Relaxed structures: Hf2TiPd2Ni2Sb4

In Hf2TiPd2Ni2Sb4 at 8 GPa, every Sb atom was replaced by P or Bi. Each began in the structure of Hf2TiPd2Ni2Sb4, and the atoms and the lattice relaxed at 8 GPa within its symmetry.

Hf2TiPd2Ni2P4 (Pm), at 8 GPa, relaxed in r2SCAN (VASP):
{"group": "Pm", "cell": {"a": 6.161, "b": 3.649, "c": 7.037, "beta": 90.73}, "sites": [["Hf", "1a", 0.9894, 0, 0.0188], ["Hf", "1b", 0.9254, 0.5, 0.3976], ["Ni", "1a", 0.0944, 0, 0.6509], ["Ni", "1b", 0.8296, 0.5, 0.7641], ["P", "1a", 0.213, 0, 0.3527], ["P", "1a", 0.711, 0, 0.6056], ["P", "1b", 0.2096, 0.5, 0.8034], ["P", "1b", 0.6972, 0.5, 0.0618], ["Pd", "1a", 0.5997, 0, 0.2848], ["Pd", "1b", 0.3071, 0.5, 0.144], ["Ti", "1a", 0.4853, 0, 0.8757]]}

Hf2TiPd2Ni2P4 (Pm), at 8 GPa, relaxed in PBEsol (VASP):
{"group": "Pm", "cell": {"a": 6.107, "b": 3.629, "c": 7.011, "beta": 90.77}, "sites": [["Hf", "1a", 0.99, 0, 0.0191], ["Hf", "1b", 0.9259, 0.5, 0.3968], ["Ni", "1a", 0.0941, 0, 0.6508], ["Ni", "1b", 0.8274, 0.5, 0.7637], ["P", "1a", 0.2165, 0, 0.3534], ["P", "1a", 0.7071, 0, 0.604], ["P", "1b", 0.2105, 0.5, 0.8038], ["P", "1b", 0.6962, 0.5, 0.0623], ["Pd", "1a", 0.6002, 0, 0.2825], ["Pd", "1b", 0.3082, 0.5, 0.1453], ["Ti", "1a", 0.4857, 0, 0.8777]]}

Hf2TiPd2Ni2Bi4 (Pm), at 8 GPa, relaxed in r2SCAN (VASP):
{"group": "Pm", "cell": {"a": 6.889, "b": 4.25, "c": 7.246, "beta": 91.98}, "sites": [["Bi", "1a", 0.2648, 0, 0.6753], ["Bi", "1a", 0.6999, 0, 0.3415], ["Bi", "1b", 0.287, 0.5, 0.2803], ["Bi", "1b", 0.6611, 0.5, 0.9258], ["Hf", "1a", 0.9651, 0, 0.0098], ["Hf", "1b", 0.934, 0.5, 0.5829], ["Ni", "1a", 0.079, 0, 0.357], ["Ni", "1b", 0.9065, 0.5, 0.218], ["Pd", "1a", 0.6829, 0, 0.7031], ["Pd", "1b", 0.1657, 0.5, 0.9018], ["Ti", "1a", 0.4157, 0, 0.0451]]}

Hf2TiPd2Ni2Bi4 (Pm), at 8 GPa, relaxed in PBEsol (VASP):
{"group": "Pm", "cell": {"a": 6.796, "b": 4.241, "c": 7.161, "beta": 91.81}, "sites": [["Bi", "1a", 0.2652, 0, 0.6732], ["Bi", "1a", 0.6996, 0, 0.3381], ["Bi", "1b", 0.2973, 0.5, 0.2933], ["Bi", "1b", 0.6528, 0.5, 0.927], ["Hf", "1a", 0.9584, 0, 0.0036], ["Hf", "1b", 0.9353, 0.5, 0.5848], ["Ni", "1a", 0.0806, 0, 0.3505], ["Ni", "1b", 0.9139, 0.5, 0.2142], ["Pd", "1a", 0.6816, 0, 0.7022], ["Pd", "1b", 0.1705, 0.5, 0.907], ["Ti", "1a", 0.4067, 0, 0.0465]]}
